Trigonal MgCdGe2O4 from first principles

MgCdGe2O4 was built from MgCdZn2O4 (R3m; itself made from ZnO by substitution) by replacing Zn by Ge.

Method
The geometry is from PBEsol (VASP, 520 eV cutoff) under symmetry constraints. Single-point runs followed with r2SCAN+rVV10 (VASP). Values from the machine-learned potential PET-OMat-S follow a separate relaxation.

Computing times, on virtual CPUs of a shared server
Method | k-points | One run
PBEsol (VASP) | 12×12×12 | 82 s on 6 CPUs
r2SCAN+rVV10 (VASP) | 12×12×12 | 17 min on 12 CPUs
PET-OMat-S | n/a | under 1 s on 1 CPU
One run is the wall time to compute the 8-atom cell from scratch, at fixed geometry with those k-points, plus any analysis of its bands, orbitals and charges, which differs between methods.

An atom moved by 0.9 Å as the cell relaxed, so its bonds may not be those that it was built with. A machine-learned potential finds that this structure, once disturbed, distorts and gains at least 128 meV per atom.

Properties
Property | Method and value
Band gap (eV) | PBEsol gives 0.35, r2SCAN+rVV10 gives 0.44
Formation energy (eV/atom) | PBEsol gives −1.336
Volume per atom (Å³) | PBEsol gives 13.91, PET-OMat-S gives 14.63

In PBEsol the gap is indirect; the valence edge is mainly O p and Ge s; the conduction edge is mainly O p and Ge p.

Stability
At 0 K, PET-OMat-S finds it unstable, with imaginary vibration at the zone centre (down to 83i cm⁻¹).

Structure
data_MgCdGe2O4
_symmetry_space_group_name_H-M 'R3m'
_symmetry_Int_Tables_number 160
_cell_length_a 3.397
_cell_length_b 3.397
_cell_length_c 33.391
_cell_angle_alpha 90
_cell_angle_beta 90
_cell_angle_gamma 120
loop_
_atom_site_label
_atom_site_fract_x
_atom_site_fract_y
_atom_site_fract_z
O1 0 0 0.3055
O2 0 0 0.5633
O3 0 0 0.8037
O4 0 0 0.088
Mg1 0 0 0.246
Ge1 0 0 0.0015
Ge2 0 0 0.7449
Cd1 0 0 0.4971

Mg has 4 O at 1.99 to 2.03 Å; Cd has 4 O at 2.16 to 2.21 Å.